Relaxed structures: GaAlAs2

One point defect at a time was put into GaAlAs2: Al vacancy (site 1 of 3); As-on-Ga antisite (site 3 of 3); As vacancy (site 2 of 6). The perfect cell has 36 atoms. Its lattice was held, and the atoms relaxed.

A neutral Al vacancy (site 1 of 3) in GaAlAs2 (Cm), 36-atom cell, spin-polarized, relaxed in r2SCAN (VASP):
35
Lattice="0 -2.6111 -9.1935 -6.0024 -7.4429 -0.0012 -6.0024 7.4429 0.0012" pbc="T T T"
Al -8.045 -6.603 -8.685
Al -3.96 -6.603 -8.685
Al -10.028 -3.177 -8.163
Al -1.977 -3.177 -8.163
Al -6.002 -3.093 -8.144
As -6.002 2.938 -7.584
As -7.996 -4.412 -7.539
As -4.008 -4.412 -7.539
As -6.002 -0.864 -7.101
As -10.008 -0.973 -7.021
As -1.997 -0.973 -7.021
Ga -6.002 -8.205 -5.613
Ga -7.972 -0.753 -5.646
Ga -4.033 -0.753 -5.646
Ga -6.002 2.678 -5.154
Ga -8.003 -4.752 -5.105
Ga -4.002 -4.752 -5.105
As -6.002 -6.027 -4.467
As -8.003 1.417 -4.465
As -4.002 1.417 -4.465
As -8.001 -2.577 -3.956
As -4.003 -2.577 -3.956
As -6.002 4.865 -3.969
Al -10.022 -2.399 -2.527
Al -6.002 -2.369 -2.55
Al -1.983 -2.399 -2.527
Ga -6.002 -6.362 -2.037
Ga -8.005 1.132 -2.015
Ga -4 1.132 -2.015
As -10 -0.197 -1.406
As -6.002 -0.189 -1.406
As -2.005 -0.197 -1.406
As -6.002 -4.184 -0.895
As -7.92 3.268 -0.836
As -4.084 3.268 -0.836

A neutral Al vacancy (site 1 of 3) in GaAlAs2 (Cm), 36-atom cell, spin-polarized, relaxed in PBEsol (GPAW) (doubtful):
35
Lattice="0 -2.6144 -9.216 -6.0198 -7.4588 0.0007 -6.0198 7.4588 -0.0007" pbc="T T T"
Al -8.086 -6.612 -8.714
Al -3.953 -6.612 -8.714
Al -10.125 -3.206 -8.155
Al -1.914 -3.206 -8.155
Al -6.02 -3.078 -8.163
As -6.02 2.745 -7.704
As -8.033 -4.405 -7.567
As -4.007 -4.405 -7.567
As -6.02 -0.792 -7.192
As -10.041 -0.974 -7.043
As -1.998 -0.974 -7.043
Ga -7.985 -0.748 -5.676
Ga -4.055 -0.748 -5.676
Ga -6.02 -8.204 -5.618
Ga -6.02 2.724 -5.231
Ga -8.035 -4.758 -5.125
Ga -4.005 -4.758 -5.125
As -6.02 -6.023 -4.471
As -8.011 1.433 -4.476
As -4.029 1.433 -4.476
As -8.03 -2.573 -3.964
As -4.01 -2.573 -3.964
As -6.02 4.882 -3.973
Al -6.02 -2.382 -2.56
Al -10.053 -2.417 -2.513
Al -1.987 -2.417 -2.513
Ga -6.02 -6.381 -2.033
Ga -8.023 1.15 -2.006
Ga -4.016 1.15 -2.006
As -10.026 -0.198 -1.39
As -6.02 -0.196 -1.411
As -2.014 -0.198 -1.39
As -6.02 -4.189 -0.888
As -7.851 3.281 -0.772
As -4.188 3.281 -0.772

A neutral As-on-Ga antisite (site 3 of 3) in GaAlAs2 (Cm), 36-atom cell, relaxed in r2SCAN (VASP):
36
Lattice="0 -2.6111 -9.1935 -6.0024 -7.4429 -0.0012 -6.0024 7.4429 0.0012" pbc="T T T"
Al -8.003 -6.594 -8.68
Al -4.01 -6.592 -8.688
Al -5.993 0.851 -8.686
Al -10.02 -3.168 -8.185
Al -5.986 -3.168 -8.185
Al -2.001 -3.14 -8.162
As -8.003 -4.408 -7.534
As -3.993 -4.424 -7.535
As -6.011 3.019 -7.534
As -10.121 -0.985 -7.103
As -5.885 -0.985 -7.103
As -2.001 -0.959 -7.022
Ga -6.024 -8.198 -5.608
As -8.003 -0.774 -5.629
Ga -3.98 -0.755 -5.607
Ga -8.003 -4.789 -5.106
Ga -4.017 -4.726 -5.104
Ga -5.987 2.717 -5.103
As -5.994 -6.026 -4.466
As -4.01 1.417 -4.465
As -8.003 1.532 -4.406
As -4.006 -2.555 -3.953
As -5.998 4.888 -3.952
As -8.003 -2.674 -3.882
Al -2.001 -2.382 -2.558
Al -10.01 -2.374 -2.549
Al -5.996 -2.374 -2.549
Ga -6.003 -6.356 -2.036
Ga -8.003 1.095 -2.008
Ga -4.001 1.087 -2.035
As -10.002 -0.195 -1.414
As -6.005 -0.195 -1.414
As -2.001 -0.197 -1.404
As -6.002 -4.174 -0.895
As -8.003 3.274 -0.874
As -4.001 3.269 -0.894

A neutral As-on-Ga antisite (site 3 of 3) in GaAlAs2 (Cm), 36-atom cell, relaxed in PBEsol (GPAW):
36
Lattice="0 -2.6144 -9.216 -6.0198 -7.4588 0.0007 -6.0198 7.4588 -0.0007" pbc="T T T"
Al -8.026 -6.607 -8.7
Al -4.021 -6.603 -8.708
Al -6.012 0.856 -8.708
Al -10.047 -3.175 -8.207
Al -6.006 -3.175 -8.207
Al -2.007 -3.144 -8.186
As -8.026 -4.417 -7.555
As -4.004 -4.428 -7.556
As -6.028 3.031 -7.557
As -10.133 -0.986 -7.116
As -5.92 -0.986 -7.116
As -2.007 -0.96 -7.042
Ga -6.037 -8.215 -5.621
As -8.026 -0.775 -5.643
Ga -3.996 -0.756 -5.622
Ga -8.026 -4.797 -5.119
Ga -4.028 -4.734 -5.117
Ga -6.005 2.725 -5.118
As -6.011 -6.036 -4.474
As -4.022 1.423 -4.474
As -8.026 1.523 -4.426
As -4.018 -2.56 -3.958
As -6.015 4.899 -3.958
As -8.026 -2.666 -3.897
Al -10.038 -2.379 -2.553
Al -6.015 -2.379 -2.553
Al -2.007 -2.389 -2.564
Ga -6.022 -6.369 -2.036
Ga -8.026 1.097 -2.014
Ga -4.011 1.09 -2.037
As -10.031 -0.195 -1.416
As -6.021 -0.195 -1.416
As -2.007 -0.201 -1.408
As -6.02 -4.181 -0.893
As -8.026 3.284 -0.877
As -4.012 3.278 -0.894

A neutral As vacancy (site 2 of 6) in GaAlAs2 (Cm), 36-atom cell, spin-polarized, relaxed in r2SCAN (VASP):
35
Lattice="0 -2.6111 -9.1935 -6.0024 -7.4429 -0.0012 -6.0024 7.4429 0.0012" pbc="T T T"
Al -7.993 -6.603 -8.656
Al -4.011 -6.603 -8.656
Al -6.002 0.964 -8.553
Al -10.195 -3.214 -8.179
Al -1.809 -3.214 -8.179
Al -6.002 -3.116 -8.149
As -8.076 -4.396 -7.541
As -3.929 -4.396 -7.541
As -10.035 -1.015 -7.03
As -1.969 -1.015 -7.03
As -6.002 -0.924 -6.977
Ga -6.002 -8.207 -5.583
Ga -8.039 -0.776 -5.586
Ga -3.965 -0.776 -5.586
Ga -6.002 2.619 -5.444
Ga -8.016 -4.756 -5.106
Ga -3.989 -4.756 -5.106
As -6.002 -6.009 -4.481
As -7.988 1.428 -4.477
As -4.017 1.428 -4.477
As -6.002 4.775 -4.041
As -8.006 -2.584 -3.935
As -3.998 -2.584 -3.935
Al -10.041 -2.379 -2.586
Al -1.964 -2.379 -2.586
Al -6.002 -2.364 -2.545
Ga -6.002 -6.342 -2.054
Ga -7.981 1.12 -2.008
Ga -4.024 1.12 -2.008
As -10.025 -0.196 -1.411
As -6.002 -0.186 -1.385
As -1.98 -0.196 -1.411
As -6.002 -4.167 -0.884
As -7.974 3.326 -0.83
As -4.031 3.326 -0.83

A neutral As vacancy (site 2 of 6) in GaAlAs2 (Cm), 36-atom cell, spin-polarized, relaxed in PBEsol (GPAW):
35
Lattice="0 -2.6144 -9.216 -6.0198 -7.4588 0.0007 -6.0198 7.4588 -0.0007" pbc="T T T"
Al -8.018 -6.624 -8.681
Al -4.022 -6.624 -8.681
Al -6.02 1.143 -8.471
Al -10.225 -3.259 -8.213
Al -1.814 -3.259 -8.213
Al -6.02 -3.096 -8.167
As -8.088 -4.407 -7.564
As -3.952 -4.407 -7.564
As -10.064 -1.042 -7.064
As -1.976 -1.042 -7.064
As -6.02 -0.883 -7.011
Ga -6.02 -8.238 -5.607
Ga -8.062 -0.792 -5.606
Ga -3.978 -0.792 -5.606
Ga -6.02 2.589 -5.494
Ga -8.04 -4.772 -5.123
Ga -4 -4.772 -5.123
As -6.02 -6.032 -4.499
As -8.011 1.424 -4.485
As -4.029 1.424 -4.485
As -6.02 4.753 -4.075
As -8.028 -2.598 -3.94
As -4.011 -2.598 -3.94
Al -10.075 -2.394 -2.597
Al -6.02 -2.37 -2.55
Al -1.965 -2.394 -2.597
Ga -6.02 -6.356 -2.061
Ga -7.993 1.149 -1.991
Ga -4.047 1.149 -1.991
As -10.048 -0.196 -1.425
As -6.02 -0.187 -1.387
As -1.992 -0.196 -1.425
As -6.02 -4.177 -0.887
As -7.966 3.364 -0.798
As -4.074 3.364 -0.798
